Relaxed structures: LiH3Se2O6

One point defect at a time was put into LiH3Se2O6: O vacancy (site 3 of 6); O vacancy (site 4 of 6). The perfect cell has 48 atoms. Its lattice was held, and the atoms relaxed.

LiH3Se2O6 (Pc), relaxed in HSE06:
{"group": "Pc", "cell": {"a": 5.489, "b": 8.475, "c": 7.119, "beta": 123.07}, "sites": [["H", "2a", 0.5011, 0.2237, 0.5569], ["H", "2a", 0.9073, 0.1516, 0.326], ["H", "2a", 0.9946, 0.3729, 0.6035], ["Li", "2a", 0.0102, 0.2093, 0.9933], ["O", "2a", 0.0859, 0.0308, 0.5166], ["O", "2a", 0.1722, 0.2564, 0.8007], ["O", "2a", 0.4135, 0.2735, 0.2926], ["O", "2a", 0.5786, 0.2015, 0.7168], ["O", "2a", 0.8103, 0.228, 0.1943], ["O", "2a", 0.8858, 0.4551, 0.4809], ["Se", "2a", 0.3364, 0.1015, 0.7698], ["Se", "2a", 0.6117, 0.3757, 0.227]]}

LiH3Se2O6 (Pc), relaxed in PBEsol:
{"group": "Pc", "cell": {"a": 5.456, "b": 7.896, "c": 6.99, "beta": 122.38}, "sites": [["H", "2a", 0.0135, 0.3867, 0.6125], ["H", "2a", 0.4998, 0.2341, 0.5419], ["H", "2a", 0.9121, 0.1417, 0.3361], ["Li", "2a", 0.9947, 0.2431, 0.9969], ["O", "2a", 0.078, 0.0262, 0.5127], ["O", "2a", 0.1766, 0.2771, 0.8021], ["O", "2a", 0.4083, 0.2873, 0.3003], ["O", "2a", 0.5813, 0.206, 0.7099], ["O", "2a", 0.8005, 0.2238, 0.1906], ["O", "2a", 0.8946, 0.478, 0.4809], ["Se", "2a", 0.3373, 0.1032, 0.7706], ["Se", "2a", 0.6109, 0.391, 0.224]]}

LiH3Se2O6 (Pc), relaxed in r2SCAN:
{"group": "Pc", "cell": {"a": 5.455, "b": 7.933, "c": 7.134, "beta": 122.85}, "sites": [["H", "2a", 0.0069, 0.3922, 0.6023], ["H", "2a", 0.4998, 0.2272, 0.5563], ["H", "2a", 0.9037, 0.1488, 0.3273], ["Li", "2a", 0.9994, 0.2396, 0.9959], ["O", "2a", 0.0757, 0.0249, 0.5186], ["O", "2a", 0.1712, 0.2728, 0.7998], ["O", "2a", 0.4163, 0.2904, 0.2971], ["O", "2a", 0.5793, 0.2043, 0.7161], ["O", "2a", 0.8093, 0.2293, 0.193], ["O", "2a", 0.9015, 0.4802, 0.4769], ["Se", "2a", 0.3296, 0.1009, 0.771], ["Se", "2a", 0.6148, 0.3936, 0.2241]]}

LiH3Se2O6 (Pc), relaxed in r2SCAN+D4:
{"group": "Pc", "cell": {"a": 5.408, "b": 7.85, "c": 7.078, "beta": 122.6}, "sites": [["H", "2a", 0.0092, 0.3928, 0.6035], ["H", "2a", 0.5009, 0.2277, 0.5541], ["H", "2a", 0.9026, 0.1473, 0.3278], ["Li", "2a", 0.9984, 0.241, 0.9963], ["O", "2a", 0.0739, 0.024, 0.5186], ["O", "2a", 0.1751, 0.2749, 0.8017], ["O", "2a", 0.4123, 0.2921, 0.2979], ["O", "2a", 0.5828, 0.2017, 0.7149], ["O", "2a", 0.806, 0.228, 0.1915], ["O", "2a", 0.9021, 0.4816, 0.4769], ["Se", "2a", 0.3317, 0.0997, 0.772], ["Se", "2a", 0.6126, 0.3953, 0.2231]]}

A neutral O vacancy (site 3 of 6) in LiH3Se2O6 (Pc), 48-atom cell, relaxed in HSE06:
47
Lattice="3.873 0 -5.9736 7.106 0 5.9523 -5.4895 -8.4746 0.0107" pbc="T T T"
Se 0.82 -5.255 -4.48
Se 4.644 -0.956 -4.366
O 3.65 -2.284 -4.209
O 1.556 -4.355 -3.122
Li 1.945 -2.243 -3.047
O -3.037 -8.167 -2.859
O 2.139 -8.194 -2.881
H -0.918 -6.713 -2.5
H 1.586 -4.98 -2.348
O 0.157 -1.976 -1.862
O 4.145 -6.793 -1.77
O 5.63 -1.976 -1.84
O -1.321 -6.515 -1.642
Se 4.46 -3.256 -1.601
Se 2.55 -7.556 -1.398
Se -2.742 -7.599 -1.328
O 1.626 -6.182 -1.227
O 3.083 -2.433 -1.232
H 0.177 -1.342 -1.072
H 5.667 -1.32 -1.044
Li 5.406 -6.927 -0.322
O -0.46 -3.946 -0.199
O 5 -3.87 -0.071
Li -0.026 -6.135 0.011
O 5.883 -0.314 0.031
O 0.39 -0.33 0.102
H 2.519 -1.966 0.331
H 8.012 -1.935 0.339
H -0.389 -3.284 0.565
H 5.094 -3.151 0.647
O 3.818 -6.537 1.164
O -1.731 -6.41 1.166
O 2.325 -1.765 1.283
O 7.823 -1.696 1.281
Se 2.614 -5.267 1.385
Se 6.285 -0.846 1.557
O 1.233 -6.09 1.725
O 5.262 -2.155 1.806
H -1.776 -7.126 1.857
H 3.836 -7.186 1.958
O 3.126 -4.654 2.927
Li 3.619 -1.758 2.946
H 0.472 -6.585 3.261
H 3.143 -5.352 3.663
Se 6.036 -3.222 4.282
O 4.726 -2.351 4.741
O 3.228 -6.393 4.852

A neutral O vacancy (site 3 of 6) in LiH3Se2O6 (Pc), 48-atom cell, relaxed in PBEsol:
47
Lattice="3.7903 0 -5.8733 7.1217 0 5.9598 -5.456 -7.8962 -0.0432" pbc="T T T"
Se 0.709 -4.889 -4.382
Se 4.652 -0.805 -4.246
O 3.621 -2.145 -4.076
O 1.512 -4.025 -3.028
Li 1.874 -1.929 -2.979
O -3.11 -7.679 -2.879
H -0.92 -6.186 -2.622
H 1.572 -4.686 -2.235
O 5.54 -1.8 -1.775
O 0.084 -1.71 -1.842
O 4.195 -6.321 -1.739
O -1.253 -6.083 -1.694
Se -1.034 -3.078 -1.62
Se 4.362 -3.099 -1.609
Se 2.617 -7.118 -1.353
Se -2.767 -7.061 -1.339
O 1.675 -5.723 -1.134
O 2.984 -2.268 -1.143
H 0.149 -1.093 -0.99
H 5.577 -1.134 -0.909
Li 5.323 -6.061 -0.199
O 4.934 -3.822 -0.096
O -0.383 -3.737 -0.126
Li -0.034 -5.874 0.01
O 0.435 -0.159 0.112
O 5.758 -0.224 0.102
H 2.58 -1.867 0.266
H 8.015 -1.854 0.341
H 5.114 -3.101 0.674
H -0.314 -3.034 0.666
O -1.803 -6.09 1.084
O 3.753 -6.11 1.171
Se 2.531 -4.832 1.334
O 2.394 -1.648 1.263
O 7.843 -1.508 1.296
Se 6.231 -0.816 1.628
H -1.791 -6.79 1.847
O 1.157 -5.686 1.758
O 5.301 -2.237 1.804
H 3.775 -6.77 2.014
O 3.068 -4.133 2.869
O -1.634 -7.739 3.017
Li 3.552 -1.959 2.98
H 0.619 -6.104 3.154
H 3.182 -4.844 3.649
O 3.291 -5.753 4.782
O 4.678 -2.298 4.782

A neutral O vacancy (site 3 of 6) in LiH3Se2O6 (Pc), 48-atom cell, relaxed in r2SCAN:
47
Lattice="3.8535 0 -6.0038 7.0574 0 5.9741 -5.4555 -7.9335 0.0149" pbc="T T T"
Se 0.827 -4.868 -4.488
Se 4.64 -0.783 -4.369
O 3.64 -2.118 -4.194
O 1.608 -4.021 -3.111
Li 1.93 -1.908 -3.05
O 2.158 -7.78 -2.884
O -3.134 -7.729 -2.852
H -0.895 -6.395 -2.542
H 1.609 -4.655 -2.333
O 0.143 -1.766 -1.86
O 4.172 -6.339 -1.774
O 5.597 -1.844 -1.849
O -1.28 -6.143 -1.686
Se 4.401 -3.133 -1.679
Se -0.998 -3.113 -1.648
Se 2.592 -7.159 -1.392
Se -2.795 -7.12 -1.328
O 1.65 -5.785 -1.189
O 3.055 -2.304 -1.206
H 0.139 -1.146 -1.057
H 5.579 -1.196 -1.043
Li 5.355 -6.099 -0.259
O 4.996 -3.855 -0.177
O -0.345 -3.776 -0.155
Li -0.013 -5.941 0.007
O 5.725 -0.206 0.071
O 0.377 -0.146 0.135
H 2.514 -1.817 0.328
H 7.937 -1.837 0.343
H 5.114 -3.155 0.568
H -0.339 -3.102 0.611
O -1.745 -6.074 1.147
O 3.78 -6.092 1.169
Se 2.543 -4.826 1.339
O 2.338 -1.624 1.288
O 7.792 -1.5 1.263
Se 6.171 -0.796 1.582
O 1.199 -5.678 1.763
O 5.254 -2.204 1.754
H -1.789 -6.774 1.862
H 3.742 -6.75 1.954
O 3.097 -4.129 2.865
Li 3.549 -1.939 2.98
H 0.507 -6.17 3.274
H 3.163 -4.818 3.62
O 3.234 -5.806 4.814
O 4.682 -2.326 4.768

A neutral O vacancy (site 3 of 6) in LiH3Se2O6 (Pc), 48-atom cell, relaxed in r2SCAN+D4:
47
Lattice="3.8089 0 -5.9654 7.008 0 5.9568 -5.4085 -7.8502 0.0043" pbc="T T T"
Se 0.783 -4.815 -4.467
Se 4.601 -0.766 -4.33
O 3.612 -2.111 -4.152
O 1.573 -3.977 -3.093
Li 1.898 -1.891 -3.029
O 2.128 -7.702 -2.864
O -3.119 -7.655 -2.847
H -0.871 -6.324 -2.556
H 1.587 -4.612 -2.313
O 0.125 -1.736 -1.857
O 4.162 -6.293 -1.762
O 5.532 -1.816 -1.838
O -1.248 -6.084 -1.693
Se 4.351 -3.113 -1.668
Se -1.002 -3.092 -1.644
Se 2.581 -7.093 -1.373
Se -2.762 -7.052 -1.325
O 1.655 -5.707 -1.163
O 3.001 -2.293 -1.189
H 5.52 -1.174 -1.023
H 0.129 -1.121 -1.047
Li 5.31 -6.016 -0.237
O 4.956 -3.826 -0.167
O -0.341 -3.745 -0.152
Li -0.017 -5.871 0.007
O 5.665 -0.197 0.082
O 0.369 -0.137 0.137
H 2.507 -1.805 0.32
H 7.885 -1.821 0.346
H -0.331 -3.071 0.616
H 5.079 -3.126 0.58
O -1.748 -6.02 1.124
O 3.743 -6.032 1.164
Se 2.516 -4.761 1.331
O 2.343 -1.593 1.281
O 7.747 -1.466 1.264
Se 6.126 -0.78 1.592
H -1.781 -6.715 1.847
O 1.169 -5.608 1.759
O 5.224 -2.198 1.765
H 3.708 -6.688 1.954
O 3.073 -4.072 2.858
Li 3.516 -1.93 2.975
H 0.532 -6.1 3.247
H 3.147 -4.763 3.614
O 3.228 -5.73 4.804
O 4.625 -2.313 4.761

A neutral O vacancy (site 4 of 6) in LiH3Se2O6 (Pc), 48-atom cell, relaxed in HSE06:
47
Lattice="3.873 0 -5.9736 7.106 0 5.9523 -5.4895 -8.4746 0.0107" pbc="T T T"
Se 0.885 -5.275 -4.696
Se 4.624 -0.892 -4.436
O 3.648 -2.239 -4.264
O -0.391 -6.177 -4.241
O 1.455 -4.571 -3.198
Li 1.963 -2.085 -3.067
O -3.376 -8.36 -2.895
H 1.487 -5.246 -2.441
H -1.67 -6.866 -2.163
O 0.162 -2.009 -1.875
O 5.636 -1.827 -1.853
O 4.197 -6.585 -1.665
Se 4.504 -3.166 -1.649
Se -2.759 -7.617 -1.441
Se 2.698 -7.519 -1.414
O 3.105 -2.381 -1.276
O 1.588 -6.276 -1.244
H 0.177 -1.335 -1.11
H 5.655 -1.206 -1.054
O -0.617 -3.924 -0.204
O 5.067 -3.791 -0.137
O 0.387 -0.299 0.02
Li 5.482 -6.698 0.061
O 5.902 -0.171 0.123
Li 0.276 -6.572 0.262
H 2.525 -1.904 0.326
H 7.997 -1.881 0.27
H -0.45 -3.243 0.532
H 5.115 -3.094 0.606
O -1.714 -6.499 1.033
O 7.797 -1.745 1.231
O 3.756 -6.598 1.272
O 2.333 -1.661 1.266
Se 2.677 -5.31 1.399
Se 6.312 -0.83 1.605
H -1.701 -7.144 1.817
O 1.252 -6.063 1.834
O 5.249 -2.113 1.775
H 3.683 -7.643 2.3
O 3.171 -4.556 2.91
Li 3.631 -1.687 2.912
O -1.477 -8.126 3.029
H 0.602 -6.447 3.362
H 3.211 -5.242 3.64
Se 5.983 -3.191 4.252
O 4.698 -2.263 4.678
O 3.315 -6.336 4.793

A neutral O vacancy (site 4 of 6) in LiH3Se2O6 (Pc), 48-atom cell, relaxed in PBEsol:
47
Lattice="3.7903 0 -5.8733 7.1217 0 5.9598 -5.456 -7.8962 -0.0432" pbc="T T T"
Se 0.804 -4.823 -4.614
Se 4.598 -0.818 -4.34
O 3.619 -2.203 -4.167
O -0.523 -5.679 -4.125
O 1.44 -4.136 -3.106
Li 1.865 -2.044 -2.992
O -3.376 -7.803 -2.909
H 1.507 -4.847 -2.31
H -1.601 -6.324 -2.233
O 0.099 -1.815 -1.863
O 5.546 -1.693 -1.8
O 4.205 -6.13 -1.649
Se 4.434 -3.066 -1.605
Se -2.712 -7.059 -1.462
Se 2.683 -7.037 -1.357
O 1.593 -5.733 -1.191
O 3.012 -2.289 -1.176
H 0.159 -1.141 -1.014
H 5.605 -1.073 -0.931
O -0.527 -3.813 -0.168
O 5.039 -3.726 -0.089
O 0.392 -0.216 -0.001
Li 5.411 -5.989 0.076
O 5.825 -0.153 0.14
Li 0.126 -5.873 0.225
H 2.588 -1.839 0.242
H 8.015 -1.835 0.278
H -0.355 -3.091 0.609
H 5.148 -3.005 0.702
O -1.763 -6.121 1.001
O 3.685 -6.14 1.234
O 2.393 -1.581 1.225
O 7.826 -1.623 1.27
Se 2.605 -4.821 1.367
Se 6.286 -0.788 1.65
H -1.713 -6.758 1.847
O 1.164 -5.574 1.843
O 5.278 -2.156 1.821
H 3.678 -7.065 2.246
O 3.147 -4.056 2.882
Li 3.554 -1.877 2.942
O -1.461 -7.654 2.975
H 0.677 -5.961 3.234
H 3.274 -4.767 3.651
Se 6.025 -3.094 4.278
O 4.66 -2.244 4.734
O 3.407 -5.707 4.761

A neutral O vacancy (site 4 of 6) in LiH3Se2O6 (Pc), 48-atom cell, relaxed in r2SCAN:
47
Lattice="3.8535 0 -6.0038 7.0574 0 5.9741 -5.4555 -7.9335 0.0149" pbc="T T T"
Se 0.893 -4.811 -4.706
Se 4.593 -0.792 -4.464
O 3.634 -2.167 -4.292
O -0.426 -5.649 -4.228
O 1.536 -4.142 -3.197
Li 1.926 -2.046 -3.072
O -3.386 -7.844 -2.879
H 1.54 -4.83 -2.43
H -1.593 -6.431 -2.133
O 0.167 -1.885 -1.881
O 5.607 -1.734 -1.882
O 4.176 -6.158 -1.691
Se -1.057 -3.138 -1.693
Se 4.475 -3.092 -1.692
Se -2.741 -7.114 -1.415
Se 2.649 -7.084 -1.411
O 1.569 -5.797 -1.254
O 3.084 -2.31 -1.262
H 0.162 -1.215 -1.096
H 5.604 -1.126 -1.061
O -0.476 -3.855 -0.184
O 5.095 -3.753 -0.184
Li 5.404 -6.024 0.035
O 0.36 -0.202 0.014
O 5.783 -0.137 0.115
Li 0.165 -5.93 0.229
H 2.518 -1.797 0.305
H 7.954 -1.783 0.275
H -0.359 -3.152 0.563
H 5.14 -3.061 0.58
O -1.743 -6.11 1.051
O 7.775 -1.616 1.236
O 3.71 -6.133 1.26
O 2.34 -1.56 1.252
Se 2.622 -4.842 1.357
Se 6.22 -0.776 1.608
O 1.199 -5.58 1.839
O 5.235 -2.135 1.77
H -1.746 -6.746 1.851
H 3.64 -7.135 2.324
O 3.156 -4.04 2.868
Li 3.545 -1.877 2.934
O -1.528 -7.7 3.066
H 0.578 -6.037 3.357
H 3.242 -4.719 3.61
O 4.673 -2.276 4.737
O 3.349 -5.76 4.798

A neutral O vacancy (site 4 of 6) in LiH3Se2O6 (Pc), 48-atom cell, relaxed in r2SCAN+D4:
47
Lattice="3.8089 0 -5.9654 7.008 0 5.9568 -5.4085 -7.8502 0.0043" pbc="T T T"
Se 0.864 -4.751 -4.677
Se 4.554 -0.773 -4.428
O 3.609 -2.158 -4.252
O -0.456 -5.583 -4.19
O 1.521 -4.091 -3.172
Li 1.901 -2.026 -3.048
O -3.352 -7.764 -2.871
H 1.527 -4.778 -2.401
H -1.543 -6.369 -2.126
O 0.15 -1.856 -1.879
O 5.541 -1.706 -1.872
O 4.156 -6.107 -1.681
Se -1.06 -3.12 -1.691
Se 4.426 -3.073 -1.682
Se -2.697 -7.044 -1.409
Se 2.631 -7.021 -1.39
O 1.558 -5.726 -1.231
O 3.031 -2.302 -1.242
H 0.152 -1.192 -1.087
H 5.547 -1.105 -1.042
O -0.472 -3.825 -0.181
O 5.057 -3.727 -0.176
Li 5.354 -5.948 0.04
O 0.35 -0.19 0.013
O 5.722 -0.133 0.123
Li 0.143 -5.86 0.223
H 2.513 -1.782 0.294
H 7.9 -1.774 0.277
H -0.349 -3.122 0.568
H 5.105 -3.037 0.592
O -1.741 -6.059 1.038
O 3.666 -6.071 1.242
O 7.732 -1.585 1.238
O 2.346 -1.525 1.241
Se 2.585 -4.776 1.346
Se 6.175 -0.762 1.617
H -1.736 -6.689 1.844
O 1.162 -5.512 1.833
O 5.205 -2.133 1.782
H 3.616 -7.055 2.314
O 3.126 -3.986 2.857
Li 3.512 -1.863 2.927
O -1.517 -7.63 3.048
H 0.591 -5.968 3.324
H 3.227 -4.668 3.599
O 4.616 -2.264 4.726
O 3.353 -5.682 4.784
